Relaxed structures from a DFT study of Si on O's site in LiNbO3 (R3c)

They can include metastable forms and reference structures, such as a clean host or a free molecule. Learned potentials proposed many of the starting structures, and made any amorphous part.

A periodic cell (Li16Nb16O47Si, charge -2), relaxed in r2SCAN:
80
Lattice="-5.1376 -8.8986 0 -10.2753 0 0 -5.1376 -2.9662 -9.2559" pbc="T T T"
Li -10.322 -2.999 -9.244
Nb -12.925 -10.539 -8.699
Nb -15.387 -6.027 -8.601
Nb -10.249 -5.915 -8.573
Nb -17.891 -10.375 -8.548
O -6.703 -2.918 -7.765
O -14.536 -10.564 -7.66
O -9.3 -10.615 -7.732
O -14.32 -7.332 -7.656
O -9.188 -7.264 -7.714
O -11.905 -6.264 -7.668
O -14.638 -4.444 -7.742
O -9.594 -4.401 -7.652
O -11.833 -2.896 -7.675
O -17.239 -8.834 -7.629
O -6.761 -6.077 -7.641
O -11.972 -9.165 -7.344
Li -9.914 -8.9 -7.246
Li -15.342 -8.876 -6.91
Li -12.794 -4.544 -6.941
Li -7.703 -4.452 -6.921
Nb -5.063 -3.115 -6.346
Nb -7.683 -7.37 -6.234
Nb -10.303 -2.942 -6.208
Nb -12.744 -7.458 -6.137
Si -11.525 -10.06 -5.928
O -8.373 -5.81 -5.365
O -11.261 -4.337 -5.354
O -16.148 -10.332 -5.318
O -13.966 -8.797 -5.323
O -8.662 -8.692 -5.346
O -16.311 -7.544 -5.286
O -11.085 -7.245 -5.262
O -13.54 -5.907 -5.292
O -6.131 -4.346 -5.306
O -13.67 -3.144 -5.317
O -8.636 -3.14 -5.324
Li -7.807 -10.358 -4.624
Li -5.124 -5.924 -4.59
Li -10.172 -5.8 -4.56
Li -8.057 -1.572 -4.313
Nb -10.435 -8.915 -4.106
Nb -12.877 -4.457 -3.954
Nb -15.43 -8.848 -3.91
Nb -7.663 -4.453 -3.922
O -4.159 -1.32 -3.101
O -6.838 -9.057 -3.018
O -14.716 -7.344 -2.997
O -9.582 -7.291 -3.045
O -11.877 -5.776 -2.983
O -6.719 -5.82 -3.002
O -9.367 -4.593 -3.039
O -4.275 -4.617 -3.016
O -12.138 -2.922 -3.042
O -7.038 -2.868 -3.05
O -9.351 -1.357 -2.97
O -12.012 -9.027 -2.933
Li -7.749 -7.428 -2.397
Li -5.144 -2.911 -2.388
Li -12.83 -7.384 -2.256
Li -10.289 -2.988 -2.254
Nb -10.215 -6.012 -1.703
Nb -2.603 -1.54 -1.714
Nb -5.126 -5.923 -1.582
Nb -7.712 -1.424 -1.593
O -3.62 -2.887 -0.781
O -8.468 -8.912 -0.73
O -13.551 -8.819 -0.704
O -11.258 -7.309 -0.717
O -6.111 -7.296 -0.703
O -13.73 -6.085 -0.681
O -8.556 -6.117 -0.705
O -10.903 -4.403 -0.715
O -5.863 -4.43 -0.683
O -8.676 -2.847 -0.738
O -11.224 -1.7 -0.733
O -6.044 -1.674 -0.684
Li -12.804 -4.425 -0.019
Li -7.735 -4.397 -0.007
Li -10.283 -0.059 -0.008

A periodic cell (Li16Nb16O47Si), relaxed in r2SCAN:
80
Lattice="-5.1376 -8.8986 0 -10.2753 0 0 -5.1376 -2.9662 -9.2559" pbc="T T T"
Li -17.962 -7.409 -9.246
Li -10.334 -2.979 -9.235
Nb -12.897 -10.565 -8.672
Nb -15.399 -6.047 -8.623
Nb -10.244 -5.905 -8.558
Nb -17.917 -10.369 -8.538
O -14.652 -4.438 -7.805
O -6.732 -2.955 -7.784
O -14.511 -10.577 -7.665
O -9.324 -10.61 -7.716
O -14.356 -7.364 -7.694
O -9.193 -7.251 -7.699
O -11.926 -6.236 -7.673
O -6.756 -6.072 -7.667
O -11.814 -2.872 -7.672
O -17.259 -8.822 -7.636
O -9.59 -4.397 -7.645
O -11.978 -9.203 -7.254
Li -9.965 -8.869 -7.274
Li -12.737 -4.491 -6.985
Li -15.377 -8.915 -6.919
Li -7.704 -4.469 -6.9
Nb -4.979 -3.216 -6.343
Nb -12.881 -7.354 -6.184
Nb -7.679 -7.378 -6.22
Nb -10.289 -2.949 -6.201
Si -11.475 -10.098 -5.892
O -8.371 -5.816 -5.366
O -11.258 -4.35 -5.351
O -16.105 -10.308 -5.332
O -13.873 -8.746 -5.305
O -8.645 -8.673 -5.296
O -16.269 -7.555 -5.325
O -11.234 -7.487 -5.274
O -13.583 -5.816 -5.349
O -6.114 -4.349 -5.3
O -13.643 -3.118 -5.329
O -8.618 -3.135 -5.331
Li -7.758 -10.342 -4.665
Li -10.232 -5.918 -4.59
Li -5.147 -5.917 -4.552
Li -8.041 -1.552 -4.302
Nb -10.347 -8.943 -3.947
Nb -15.457 -8.841 -3.9
Nb -12.841 -4.434 -3.915
Nb -7.683 -4.44 -3.917
O -9.608 -7.257 -3.059
O -7.054 -2.85 -3.056
O -4.196 -1.439 -3.131
O -6.872 -9.045 -3.037
O -14.734 -7.333 -3.003
O -11.872 -5.777 -3.004
O -6.713 -5.796 -3.002
O -9.368 -4.588 -3.025
O -4.241 -4.623 -3.016
O -12.123 -2.892 -3.036
O -9.354 -1.314 -2.981
O -11.986 -9.023 -2.883
Li -7.727 -7.39 -2.409
Li -12.837 -7.383 -2.266
Li -10.244 -2.971 -2.296
Li -5.172 -2.971 -2.338
Nb -10.208 -5.986 -1.661
Nb -2.567 -1.538 -1.681
Nb -5.124 -5.916 -1.583
Nb -7.699 -1.412 -1.582
O -8.467 -8.872 -0.762
O -3.595 -2.853 -0.758
O -8.714 -2.841 -0.764
O -13.546 -8.81 -0.695
O -11.254 -7.279 -0.714
O -6.133 -7.284 -0.699
O -13.742 -6.086 -0.677
O -8.562 -6.086 -0.667
O -10.953 -4.392 -0.747
O -5.837 -4.402 -0.701
O -11.228 -1.672 -0.746
O -6.043 -1.673 -0.665
Li -7.712 -4.369 -0.095
Li -10.253 -0.019 -0.011

A periodic cell (Li16Nb16O47Si, charge +2), relaxed in r2SCAN:
80
Lattice="-5.1376 -8.8986 0 -10.2753 0 0 -5.1376 -2.9662 -9.2559" pbc="T T T"
Li -12.874 -7.376 -9.211
Li -7.732 -7.402 -9.224
Li -10.28 -2.993 -9.249
Nb -17.856 -10.371 -8.612
Nb -12.912 -10.337 -8.557
Nb -15.395 -5.901 -8.513
Nb -10.292 -5.916 -8.534
Li -10.323 -8.861 -8.094
O -14.324 -4.332 -7.926
O -17.296 -8.873 -7.65
O -6.77 -2.941 -7.676
O -11.822 -2.824 -7.658
O -14.529 -10.551 -7.625
O -12.19 -8.862 -7.603
O -9.32 -7.301 -7.642
O -14.453 -7.248 -7.592
O -6.906 -6.162 -7.603
O -11.952 -6.148 -7.63
O -9.644 -4.374 -7.645
O -9.374 -10.445 -7.518
Li -12.683 -4.451 -6.961
Li -15.414 -8.868 -6.864
Li -7.918 -4.536 -6.879
Nb -5.308 -3.61 -6.637
Nb -7.685 -7.335 -6.276
Nb -12.829 -7.39 -6.187
Nb -10.281 -2.946 -6.197
Si -9.485 -10.315 -5.829
O -8.551 -9.004 -5.38
O -13.566 -5.784 -5.371
O -8.59 -3.185 -5.355
O -13.879 -2.92 -5.411
O -16.057 -10.306 -5.306
O -13.84 -8.748 -5.318
O -16.342 -7.609 -5.311
O -8.5 -5.926 -5.288
O -6.192 -4.579 -5.282
O -11.34 -4.278 -5.343
O -11.205 -7.593 -5.246
Li -15.402 -6.024 -4.568
Li -10.322 -5.896 -4.613
Li -7.861 -1.512 -4.509
Li -12.595 -1.469 -4.369
Nb -15.413 -8.869 -3.892
Nb -7.73 -4.483 -3.887
Nb -12.902 -4.42 -3.923
Nb -10.333 -8.823 -3.8
O -12.022 -9.132 -3.075
O -7.058 -2.919 -3.051
O -6.794 -9.077 -2.979
O -14.733 -7.314 -3.026
O -9.558 -7.275 -3.018
O -11.924 -5.745 -2.998
O -9.451 -4.589 -3.019
O -4.309 -4.587 -3.034
O -12.22 -2.87 -3.04
O -9.302 -1.353 -3.014
O -4.192 -1.316 -2.964
O -6.798 -5.836 -2.939
Li -12.879 -7.428 -2.299
Li -7.736 -7.446 -2.289
Li -10.313 -2.915 -2.291
Li -5.178 -2.916 -2.333
Nb -5.162 -5.896 -1.639
Nb -10.276 -5.836 -1.618
Nb -7.75 -1.512 -1.567
Nb -2.607 -1.486 -1.554
O -13.525 -8.803 -0.764
O -11.293 -7.277 -0.755
O -8.72 -2.901 -0.757
O -8.407 -8.813 -0.705
O -10.98 -4.378 -0.654
O -3.576 -2.857 -0.686
O -11.192 -1.663 -0.69
O -6.054 -1.68 -0.716
O -6.113 -7.238 -0.618
O -13.825 -6.098 -0.634
O -8.642 -6.098 -0.647
O -5.844 -4.427 -0.638
Li -15.402 -8.88 -0.275

A periodic cell (Li16Nb16O47Si, charge +4), relaxed in r2SCAN:
80
Lattice="-5.1376 -8.8986 0 -10.2753 0 0 -5.1376 -2.9662 -9.2559" pbc="T T T"
Nb -17.894 -10.322 -8.636
Nb -12.938 -10.307 -8.621
Nb -15.404 -5.962 -8.56
Nb -10.294 -5.883 -8.45
O -14.576 -10.537 -7.683
O -9.401 -10.382 -7.663
O -12.181 -8.869 -7.671
O -17.294 -8.785 -7.691
O -14.399 -7.312 -7.662
O -9.242 -7.229 -7.633
O -11.944 -6.122 -7.576
O -6.75 -6.07 -7.625
O -14.622 -4.464 -7.581
O -9.623 -4.335 -7.612
O -11.921 -2.784 -7.646
O -6.843 -2.847 -7.624
Li -10.298 -8.715 -7.079
Li -7.771 -4.484 -6.986
Li -15.434 -8.874 -6.934
Li -12.777 -4.456 -6.928
Nb -5.148 -2.878 -6.751
Nb -7.684 -7.459 -6.251
Nb -12.921 -7.446 -6.23
Nb -10.269 -2.874 -6.241
O -16.144 -10.285 -5.352
O -11.167 -7.768 -5.387
O -8.347 -5.834 -5.373
O -11.349 -4.266 -5.357
O -13.875 -8.813 -5.344
O -8.699 -8.781 -5.332
O -16.303 -7.586 -5.345
O -13.507 -5.939 -5.262
O -8.648 -3.1 -5.297
O -6.021 -4.179 -5.224
O -13.925 -3.16 -5.231
Li -10.296 -5.921 -4.766
Li -18.005 -10.396 -4.696
Li -15.419 -5.946 -4.692
Li -7.83 -1.469 -4.549
Si -5.128 -3.018 -4.161
Nb -7.74 -4.519 -4.002
Nb -12.761 -4.422 -3.974
Nb -15.444 -8.879 -3.924
Nb -10.266 -8.803 -3.949
O -4.38 -1.65 -3.266
O -4.41 -4.306 -3.164
O -6.688 -2.903 -3.222
O -11.941 -9.115 -3.111
O -6.853 -9.108 -3.038
O -14.787 -7.329 -3.024
O -9.581 -7.343 -3.033
O -11.869 -5.808 -3.028
O -6.74 -5.779 -3.023
O -9.386 -4.601 -3.032
O -12.169 -2.909 -3.001
O -9.264 -1.334 -3.028
Li -12.884 -7.409 -2.392
Li -7.7 -7.43 -2.33
Li -10.229 -2.926 -2.348
Li -5.13 -2.941 -1.818
Nb -10.294 -5.855 -1.639
Nb -5.188 -5.881 -1.605
Nb -7.671 -1.455 -1.621
Nb -2.526 -1.506 -1.58
O -8.412 -8.836 -0.788
O -13.758 -6.072 -0.788
O -8.674 -2.831 -0.777
Li -15.389 -8.842 -0.74
O -13.484 -8.828 -0.749
O -11.26 -7.267 -0.725
O -6.151 -7.241 -0.725
O -8.62 -6.082 -0.728
O -10.976 -4.353 -0.713
O -5.812 -4.358 -0.662
O -3.574 -2.799 -0.681
O -6.03 -1.658 -0.682
O -11.164 -1.616 -0.677
Li -7.694 -4.404 -0.002
Li -2.619 -4.416 -0.004
Li -5.122 -0.01 -0.024

A periodic cell (Li16Nb16O47Si, charge -1, atomic moments summing to 0.9 μB), relaxed in r2SCAN:
80
Lattice="-5.1376 -8.8986 0 -10.2753 0 0 -5.1376 -2.9662 -9.2559" pbc="T T T"
Li -10.312 -2.996 -9.223
Nb -12.88 -10.587 -8.695
Nb -15.403 -6.044 -8.619
Nb -10.233 -5.939 -8.603
Nb -17.911 -10.37 -8.542
O -14.648 -4.446 -7.797
O -6.717 -2.979 -7.788
O -9.322 -10.627 -7.732
O -14.37 -7.366 -7.69
O -9.199 -7.267 -7.685
O -11.95 -6.214 -7.665
O -6.764 -6.079 -7.671
O -11.836 -2.877 -7.669
O -14.517 -10.568 -7.635
O -17.259 -8.83 -7.627
O -9.621 -4.409 -7.622
Li -10.011 -8.892 -7.422
O -11.968 -9.174 -7.231
Li -12.731 -4.499 -6.995
Li -15.369 -8.921 -6.921
Li -7.721 -4.484 -6.917
Nb -4.997 -3.217 -6.338
Nb -7.693 -7.389 -6.215
Nb -12.845 -7.346 -6.214
Nb -10.253 -2.945 -6.246
Si -11.45 -10.079 -5.89
O -8.38 -5.822 -5.363
O -16.119 -10.311 -5.331
O -13.878 -8.72 -5.286
O -8.636 -8.681 -5.273
O -16.28 -7.548 -5.325
O -11.226 -7.462 -5.255
O -13.591 -5.829 -5.342
O -6.116 -4.369 -5.294
O -11.262 -4.316 -5.318
O -13.664 -3.116 -5.327
O -8.607 -3.143 -5.322
Li -7.752 -10.361 -4.669
Li -10.227 -5.903 -4.588
Li -5.146 -5.933 -4.556
Li -8.011 -1.544 -4.302
Nb -15.443 -8.88 -3.948
Nb -10.344 -8.935 -3.937
Nb -12.822 -4.465 -3.95
Nb -7.684 -4.439 -3.915
O -9.597 -7.251 -3.055
O -4.205 -1.433 -3.125
O -6.87 -9.047 -3.037
O -14.766 -7.362 -2.976
O -11.872 -5.798 -2.998
O -6.726 -5.801 -2.998
O -9.369 -4.589 -3.019
O -4.246 -4.615 -3.007
O -12.155 -2.922 -3.003
O -7.041 -2.858 -3.049
O -9.348 -1.34 -2.99
O -11.998 -9.03 -2.895
Li -7.717 -7.4 -2.411
Li -12.849 -7.4 -2.271
Li -10.259 -2.985 -2.294
Li -5.148 -2.978 -2.331
Nb -10.211 -5.989 -1.654
Nb -2.528 -1.517 -1.713
Nb -5.091 -5.915 -1.629
Nb -7.707 -1.421 -1.582
O -8.474 -8.863 -0.761
O -8.71 -2.855 -0.759
O -13.552 -8.812 -0.706
O -11.246 -7.296 -0.708
O -6.133 -7.229 -0.652
O -13.725 -6.087 -0.679
O -8.584 -6.076 -0.653
O -10.96 -4.394 -0.747
O -5.84 -4.397 -0.68
O -3.611 -2.811 -0.725
O -11.201 -1.672 -0.745
O -6.062 -1.658 -0.659
Li -7.705 -4.378 -0.092
Li -12.829 -4.421 -0.016
Li -10.248 -0.007 -0.004

A periodic cell (Li16Nb16O47Si, charge +1, atomic moments summing to 0.9 μB), relaxed in r2SCAN:
80
Lattice="-5.1376 -8.8986 0 -10.2753 0 0 -5.1376 -2.9662 -9.2559" pbc="T T T"
Li -10.315 -2.991 -9.214
Nb -12.841 -10.574 -8.625
Nb -15.419 -6.056 -8.588
Nb -10.257 -5.926 -8.59
Nb -17.931 -10.324 -8.542
Li -10.234 -8.751 -8.448
O -14.589 -4.43 -7.817
O -14.352 -7.349 -7.688
O -9.234 -7.286 -7.682
O -6.677 -2.949 -7.652
O -14.501 -10.55 -7.6
O -17.269 -8.822 -7.642
O -11.947 -6.205 -7.641
O -6.747 -6.054 -7.601
O -9.66 -4.383 -7.613
O -11.894 -2.819 -7.625
O -9.444 -10.312 -7.464
O -11.796 -9.129 -7.242
Li -12.707 -4.509 -7.016
Li -15.36 -8.889 -6.903
Li -7.796 -4.49 -6.9
Si -10.629 -9.87 -6.278
Nb -5.053 -3.413 -6.307
Nb -12.813 -7.361 -6.175
Nb -7.744 -7.394 -6.206
Nb -10.258 -2.932 -6.246
O -16.136 -10.318 -5.314
O -13.848 -8.756 -5.323
O -16.312 -7.592 -5.341
O -8.431 -5.854 -5.337
O -13.603 -5.841 -5.338
O -11.304 -4.283 -5.305
O -13.766 -3.105 -5.305
O -8.593 -3.148 -5.316
O -8.641 -8.729 -5.236
O -11.24 -7.445 -5.172
O -6.164 -4.469 -5.247
Li -15.431 -6.032 -4.608
Li -10.265 -5.864 -4.581
Li -2.602 -1.504 -4.622
Li -7.88 -1.472 -4.467
Nb -15.451 -8.921 -3.969
Nb -10.268 -8.859 -3.856
Nb -12.809 -4.479 -3.937
Nb -7.747 -4.423 -3.885
O -11.988 -9.132 -3.069
O -4.179 -1.393 -3.051
O -6.834 -9.057 -2.99
O -14.757 -7.374 -3.014
O -9.555 -7.276 -2.966
O -11.887 -5.806 -2.968
O -6.791 -5.825 -2.975
O -9.418 -4.608 -2.984
O -4.269 -4.6 -3.008
O -12.18 -2.92 -2.987
O -7.026 -2.905 -3.019
O -9.301 -1.356 -3.029
Li -12.86 -7.438 -2.313
Li -7.681 -7.434 -2.31
Li -10.281 -2.946 -2.305
Li -5.142 -2.943 -2.308
Nb -5.133 -5.914 -1.768
Nb -2.53 -1.523 -1.67
Nb -10.212 -5.948 -1.584
Nb -7.746 -1.456 -1.581
O -8.714 -2.869 -0.773
O -8.42 -8.869 -0.677
O -13.554 -8.819 -0.678
O -11.304 -7.284 -0.671
O -10.993 -4.4 -0.692
O -3.604 -2.811 -0.696
O -11.181 -1.694 -0.723
O -6.076 -1.659 -0.683
O -6.145 -7.207 -0.611
O -13.838 -6.119 -0.621
O -8.618 -6.075 -0.577
O -5.814 -4.453 -0.605
Li -10.303 -0.049 -0.099
Li -7.701 -4.372 -0.043
Li -2.616 -4.43 -0.028

A periodic cell (Li16Nb16O47Si, charge +3, atomic moments summing to 0.9 μB), relaxed in r2SCAN:
80
Lattice="-5.1376 -8.8986 0 -10.2753 0 0 -5.1376 -2.9662 -9.2559" pbc="T T T"
Li -7.748 -7.392 -9.253
Nb -17.897 -10.361 -8.663
Nb -12.943 -10.291 -8.631
Nb -15.393 -5.973 -8.589
Nb -10.298 -5.884 -8.449
O -14.575 -10.535 -7.679
O -9.425 -10.403 -7.673
O -12.174 -8.866 -7.669
O -17.331 -8.797 -7.663
O -14.401 -7.315 -7.661
O -9.26 -7.229 -7.628
O -11.951 -6.116 -7.577
O -6.759 -6.072 -7.62
O -14.64 -4.449 -7.602
O -9.618 -4.34 -7.611
O -11.909 -2.805 -7.645
O -6.862 -2.846 -7.621
Li -10.283 -8.734 -7.057
Li -7.772 -4.489 -6.979
Li -15.449 -8.877 -6.946
Li -12.796 -4.452 -6.938
Nb -5.17 -2.885 -6.74
Nb -7.648 -7.45 -6.295
Nb -12.921 -7.446 -6.232
Nb -10.273 -2.876 -6.246
O -11.171 -7.765 -5.391
O -8.361 -5.831 -5.369
O -11.352 -4.268 -5.356
O -16.145 -10.29 -5.347
O -13.872 -8.816 -5.348
O -8.7 -8.758 -5.312
O -16.286 -7.589 -5.337
O -13.512 -5.941 -5.262
O -8.647 -3.099 -5.304
O -6.021 -4.184 -5.216
O -13.926 -3.163 -5.228
Li -10.286 -5.922 -4.751
Li -7.739 -10.384 -4.711
Li -15.418 -5.939 -4.691
Li -7.82 -1.465 -4.557
Si -5.141 -2.999 -4.153
Nb -10.24 -8.811 -3.97
Nb -7.747 -4.539 -4.023
Nb -12.767 -4.418 -3.975
Nb -15.446 -8.875 -3.924
O -4.412 -4.305 -3.16
O -6.683 -2.889 -3.202
O -4.359 -1.65 -3.239
O -11.936 -9.1 -3.118
O -6.853 -9.107 -3.039
O -9.589 -7.354 -3.017
O -14.781 -7.326 -3.025
O -11.88 -5.812 -3.032
O -6.741 -5.783 -3.012
O -9.389 -4.588 -3.026
O -12.164 -2.912 -2.999
O -9.258 -1.341 -3.047
Li -12.877 -7.414 -2.388
Li -7.702 -7.429 -2.334
Li -10.223 -2.927 -2.34
Li -5.128 -2.945 -1.816
Nb -10.29 -5.849 -1.662
Nb -7.647 -1.461 -1.662
Nb -5.19 -5.884 -1.607
Nb -2.536 -1.507 -1.584
O -13.469 -8.826 -0.775
O -8.415 -8.838 -0.787
O -13.759 -6.065 -0.794
O -8.678 -2.807 -0.764
Li -15.37 -8.85 -0.655
O -6.144 -7.253 -0.721
O -11.238 -7.233 -0.679
O -8.601 -6.086 -0.732
O -5.817 -4.357 -0.663
O -10.984 -4.34 -0.714
O -3.57 -2.806 -0.675
O -6.023 -1.656 -0.682
O -11.173 -1.611 -0.686
Li -10.265 -8.897 -0.023
Li -7.697 -4.397 -0.016

A periodic cell (Li16Nb16O47Si, charge +6), relaxed in r2SCAN:
80
Lattice="-5.1376 -8.8986 0 -10.2753 0 0 -5.1376 -2.9662 -9.2559" pbc="T T T"
Li -12.839 -7.408 -9.195
Li -7.846 -7.356 -9.234
Nb -17.918 -10.407 -9.038
Nb -15.438 -6.12 -8.645
Nb -12.94 -10.314 -8.49
Nb -10.375 -5.914 -8.522
Li -10.256 -8.907 -7.688
O -14.583 -10.517 -7.583
O -12.184 -8.826 -7.621
O -14.451 -7.331 -7.63
O -9.337 -7.224 -7.593
O -12.007 -6.166 -7.616
O -6.83 -6.178 -7.598
O -14.622 -4.524 -7.647
O -9.773 -4.286 -7.631
O -6.659 -2.755 -7.548
O -12.142 -2.641 -7.459
O -9.283 -10.51 -7.386
O -17.508 -9.07 -7.442
Li -7.816 -4.404 -7.041
Li -15.499 -8.876 -6.913
Li -12.731 -4.526 -6.94
Nb -5.077 -3.255 -6.541
Si -18.125 -10.361 -6.341
Nb -7.74 -7.318 -6.263
Nb -12.873 -7.449 -6.181
Nb -10.303 -2.967 -6.214
O -16.55 -10.349 -5.413
O -8.608 -9.065 -5.35
O -13.718 -2.808 -5.383
O -13.952 -8.779 -5.332
O -11.199 -7.731 -5.269
O -16.398 -7.589 -5.301
O -13.512 -5.861 -5.321
O -8.468 -5.874 -5.293
O -11.336 -4.291 -5.327
O -6.119 -4.242 -5.287
O -8.672 -3.108 -5.297
Li -10.381 -5.922 -4.778
Li -15.381 -5.926 -4.623
Li -13.097 -10.33 -4.508
Nb -7.69 -4.446 -3.956
Li -2.582 -1.507 -4.032
Nb -15.515 -8.826 -3.89
Nb -10.164 -8.819 -3.855
Nb -12.839 -4.445 -3.867
O -11.889 -9.215 -3.14
O -4.274 -4.627 -3.054
O -9.328 -1.322 -3.069
O -14.789 -7.352 -2.992
O -9.52 -7.346 -2.973
O -11.859 -5.82 -3.014
O -6.768 -5.803 -3.005
O -9.408 -4.585 -2.989
O -7.056 -2.925 -3.01
O -6.826 -9.099 -2.89
Li -12.842 -7.494 -2.921
O -12.215 -2.929 -2.914
O -4.165 -1.348 -2.933
Li -10.319 -2.859 -2.418
Li -5.125 -2.952 -2.325
Li -7.665 -7.444 -2.192
Nb -10.194 -5.812 -1.702
Nb -7.731 -1.571 -1.663
Nb -5.239 -5.864 -1.639
Nb -2.613 -1.498 -1.452
O -13.632 -8.859 -0.758
O -11.203 -7.362 -0.761
O -6.158 -7.196 -0.653
O -8.646 -6.098 -0.658
O -5.858 -4.351 -0.686
O -8.77 -2.89 -0.743
O -6.141 -1.622 -0.659
O -8.368 -8.821 -0.592
O -13.823 -6.038 -0.6
O -11.082 -4.493 -0.628
O -3.64 -2.828 -0.613
O -11.209 -1.7 -0.597
Li -15.539 -8.887 -0.424
Li -5.07 -0.052 -0.04

A periodic cell (Li16Nb16O47Si, charge +5, atomic moments summing to 0.9 μB), relaxed in r2SCAN:
80
Lattice="-5.1376 -8.8986 0 -10.2753 0 0 -5.1376 -2.9662 -9.2559" pbc="T T T"
Li -12.854 -7.406 -9.202
Li -7.821 -7.354 -9.236
Nb -17.959 -10.418 -9.044
Nb -15.424 -6.111 -8.647
Nb -12.937 -10.312 -8.496
Nb -10.374 -5.909 -8.525
O -14.583 -10.521 -7.585
Li -10.259 -8.902 -7.623
O -12.18 -8.826 -7.624
O -14.431 -7.345 -7.63
O -9.345 -7.229 -7.602
O -12.002 -6.153 -7.614
O -6.846 -6.173 -7.596
O -14.633 -4.519 -7.602
O -9.758 -4.292 -7.623
O -6.671 -2.744 -7.535
O -12.129 -2.642 -7.456
O -9.264 -10.51 -7.415
O -17.493 -9.063 -7.439
Li -7.8 -4.419 -7.018
Li -15.497 -8.869 -6.924
Li -12.742 -4.513 -6.944
Nb -5.086 -3.246 -6.513
Si -18.115 -10.356 -6.35
Nb -7.728 -7.313 -6.294
Nb -12.888 -7.443 -6.189
Nb -10.303 -2.966 -6.216
O -16.545 -10.35 -5.41
O -8.617 -9.082 -5.357
O -13.71 -2.803 -5.386
O -13.951 -8.78 -5.328
O -11.195 -7.731 -5.294
O -16.398 -7.596 -5.297
O -13.517 -5.86 -5.316
O -8.467 -5.856 -5.312
O -11.335 -4.296 -5.327
O -6.127 -4.248 -5.287
O -8.677 -3.09 -5.288
Li -10.366 -5.925 -4.751
Li -15.405 -5.924 -4.624
Li -13.102 -10.324 -4.503
Nb -7.732 -4.473 -3.966
Li -2.592 -1.51 -4.038
Nb -15.519 -8.827 -3.889
Nb -10.159 -8.816 -3.875
Nb -12.833 -4.451 -3.864
O -11.889 -9.199 -3.16
O -4.268 -4.621 -3.051
O -9.334 -1.325 -3.067
O -14.787 -7.354 -2.992
O -9.508 -7.346 -3.005
O -11.87 -5.834 -3.017
O -6.754 -5.809 -3.01
O -9.417 -4.604 -2.995
O -7.066 -2.94 -2.98
O -6.835 -9.097 -2.895
Li -12.848 -7.507 -2.903
O -12.211 -2.929 -2.919
O -4.172 -1.351 -2.939
Li -10.309 -2.885 -2.39
Li -5.127 -2.953 -2.332
Li -7.676 -7.434 -2.199
Nb -10.219 -5.839 -1.68
Nb -7.698 -1.595 -1.688
Nb -5.253 -5.862 -1.643
Nb -2.615 -1.495 -1.455
O -13.637 -8.851 -0.775
O -11.213 -7.372 -0.741
O -6.151 -7.209 -0.653
O -8.633 -6.107 -0.668
O -11.062 -4.463 -0.659
O -5.865 -4.351 -0.687
O -8.749 -2.849 -0.713
O -6.113 -1.613 -0.659
O -8.379 -8.823 -0.594
O -13.817 -6.024 -0.617
O -3.634 -2.835 -0.617
O -11.218 -1.686 -0.598
Li -15.525 -8.894 -0.416
Li -5.081 -0.042 -0.021

A periodic cell (Li16Nb16O47Si, charge +1, atomic moments summing to 0.9 μB), relaxed in r2SCAN:
80
Lattice="-5.1376 -8.8986 0 -10.2753 0 0 -5.1376 -2.9662 -9.2559" pbc="T T T"
Li -12.862 -7.403 -9.216
Li -7.714 -7.386 -9.214
Li -10.27 -3.016 -9.242
Nb -17.857 -10.366 -8.6
Nb -12.884 -10.382 -8.604
Nb -10.284 -5.962 -8.558
Nb -15.386 -5.898 -8.494
Li -10.377 -8.884 -8.136
O -14.315 -4.328 -7.914
O -6.762 -2.967 -7.652
O -14.532 -10.546 -7.604
O -17.279 -8.87 -7.64
O -14.468 -7.251 -7.574
O -9.32 -7.333 -7.627
O -6.91 -6.16 -7.594
O -11.957 -6.132 -7.604
O -9.674 -4.399 -7.603
O -11.837 -2.819 -7.649
O -9.373 -10.426 -7.511
O -12.223 -8.88 -7.542
Li -12.659 -4.455 -6.953
Li -15.397 -8.883 -6.868
Li -7.924 -4.557 -6.897
Nb -5.301 -3.625 -6.615
Nb -7.689 -7.339 -6.264
Nb -12.782 -7.412 -6.225
Nb -10.228 -2.934 -6.24
Si -9.497 -10.308 -5.825
O -8.549 -9.01 -5.364
O -13.574 -5.778 -5.36
O -13.894 -2.909 -5.404
O -16.066 -10.308 -5.289
O -16.362 -7.603 -5.292
O -8.498 -5.923 -5.277
O -11.347 -4.229 -5.307
O -8.565 -3.182 -5.341
O -13.851 -8.696 -5.249
O -11.18 -7.589 -5.231
O -6.177 -4.594 -5.249
Li -15.373 -6.063 -4.584
Li -10.318 -5.877 -4.616
Li -7.837 -1.506 -4.497
Li -12.588 -1.51 -4.369
Nb -12.878 -4.467 -3.961
Nb -15.407 -8.922 -3.92
Nb -7.723 -4.484 -3.871
Nb -10.332 -8.821 -3.78
O -12.027 -9.133 -3.067
O -6.815 -9.078 -2.961
O -14.782 -7.35 -2.965
O -9.544 -7.28 -2.998
O -11.912 -5.771 -2.996
O -9.449 -4.591 -3.009
O -4.307 -4.581 -3.013
O -12.251 -2.885 -3.002
O -7.047 -2.921 -3.033
O -9.301 -1.381 -2.99
O -6.817 -5.831 -2.902
O -4.213 -1.319 -2.946
Li -12.892 -7.452 -2.302
Li -7.719 -7.459 -2.308
Li -10.321 -2.941 -2.282
Li -5.171 -2.921 -2.32
Nb -5.109 -5.882 -1.678
Nb -10.278 -5.84 -1.604
Nb -2.567 -1.494 -1.587
Nb -7.752 -1.518 -1.549
O -13.526 -8.804 -0.754
O -8.411 -8.821 -0.686
O -11.287 -7.284 -0.746
O -8.708 -2.913 -0.731
O -11.174 -1.664 -0.676
O -6.059 -1.669 -0.703
O -13.797 -6.093 -0.631
O -8.653 -6.089 -0.63
O -10.98 -4.376 -0.647
O -5.854 -4.423 -0.606
O -3.573 -2.821 -0.641
O -6.108 -7.189 -0.547
Li -15.406 -8.857 -0.308
